Relaxed structures: Co3Ni2Si10

Biaxial strain was applied to Co3Ni2Si10 in the (11-20) plane. Positive strain is tensile. Indices refer to the conventional cell of the ordered crystal (R-3m). On the cubic axes of the simpler crystal in which Co and Ni aren't told apart, (11-20) is of the type {110}. The atoms and the rest of the lattice relaxed, so that the only stress is the imposed one.

Co3Ni2Si10 (R-3m), -1.5% biaxial strain in the (11-20) plane, relaxed in LDA (VASP):
{"group": "C2/m", "cell": {"a": 6.392, "b": 3.79, "c": 15.251, "beta": 98.03}, "sites": [["Co", "2a", 0, 0, 0], ["Co", "4i", 0.1999, 0, 0.6005], ["Ni", "4i", 0.0998, 0.5, 0.8], ["Si", "4i", 0.0474, 0, 0.1486], ["Si", "4i", 0.0508, 0.5, 0.6463], ["Si", "4i", 0.1488, 0.5, 0.9526], ["Si", "4i", 0.1524, 0, 0.4504], ["Si", "4i", 0.2469, 0, 0.748]]}

Co3Ni2Si10 (R-3m), -3% biaxial strain in the (11-20) plane, relaxed in LDA (VASP):
{"group": "C2/m", "cell": {"a": 6.294, "b": 3.833, "c": 15.018, "beta": 98.03}, "sites": [["Co", "2a", 0, 0, 0], ["Co", "4i", 0.1996, 0, 0.6005], ["Ni", "4i", 0.0998, 0.5, 0.8], ["Si", "4i", 0.0455, 0, 0.1493], ["Si", "4i", 0.0524, 0.5, 0.6458], ["Si", "4i", 0.1471, 0.5, 0.9531], ["Si", "4i", 0.1542, 0, 0.4498], ["Si", "4i", 0.2451, 0, 0.7487]]}

Co3Ni2Si10 (R-3m), -4.5% biaxial strain in the (11-20) plane, relaxed in LDA (VASP):
{"group": "C2/m", "cell": {"a": 6.197, "b": 3.876, "c": 14.786, "beta": 98.03}, "sites": [["Co", "2a", 0, 0, 0], ["Co", "4i", 0.1992, 0, 0.6006], ["Ni", "4i", 0.0996, 0.5, 0.7999], ["Si", "4i", 0.0439, 0, 0.1498], ["Si", "4i", 0.0537, 0.5, 0.6454], ["Si", "4i", 0.1457, 0.5, 0.9535], ["Si", "4i", 0.1559, 0, 0.4492], ["Si", "4i", 0.2432, 0, 0.7494]]}

Co3Ni2Si10 (R-3m), -4.5% biaxial strain in the (11-20) plane, other dimensions held, relaxed in LDA (VASP):
{"group": "C2/m", "cell": {"a": 6.197, "b": 3.746, "c": 14.786, "beta": 98.03}, "sites": [["Co", "2a", 0, 0, 0], ["Co", "4i", 0.1996, 0, 0.6006], ["Ni", "4i", 0.0997, 0.5, 0.8], ["Si", "4i", 0.046, 0, 0.1493], ["Si", "4i", 0.0521, 0.5, 0.6462], ["Si", "4i", 0.1474, 0.5, 0.9528], ["Si", "4i", 0.154, 0, 0.4498], ["Si", "4i", 0.2454, 0, 0.7488]]}
